Relaxed structures: Cs3ScV2O8

In Cs3ScV2O8, a fraction x of the Cs atoms was replaced by K. Every composition used one cell of 14 atoms with 3 of these sites, and the atoms and the lattice relaxed.

K3ScV2O8 (P-3m1), relaxed in PBE (VASP):
{"group": "P-3m1", "cell": {"a": 5.83, "c": 7.577}, "sites": [["K", "1a", 0, 0, 0], ["K", "2d", "1/3", "2/3", 0.6917], ["O", "2d", "1/3", "2/3", 0.0359], ["O", "6i", 0.1705, 0.3409, 0.3348], ["Sc", "1b", 0, 0, 0.5], ["V", "2d", "1/3", "2/3", 0.2554]]}
